Relaxed structures: Cu2As

Films of Cu2As were cut with (001) or (100) faces. Each has the bulk's composition, and bare surfaces. The in-plane lattice was held at the bulk's, and all atoms relaxed.

The (100) surface of Cu2As (P4/nmm), 9.6 Å film, relaxed in PBE (VASP):
15
Lattice="3.8243 0 0 0 5.9355 0 0 0 20.6486" pbc="T T F"
As 0 1.535 6.351
Cu 1.912 5.933 6.621
Cu 0 3.882 6.924
Cu 1.912 1.889 8.272
Cu 0 0.109 8.413
As 1.912 4.284 8.475
Cu 1.912 0.157 10.324
As 0 1.799 10.324
Cu 0 4.263 10.324
Cu 0 0.109 12.236
As 1.912 4.284 12.174
Cu 1.912 1.889 12.377
Cu 0 3.882 13.725
Cu 1.912 5.933 14.028
As 0 1.535 14.297
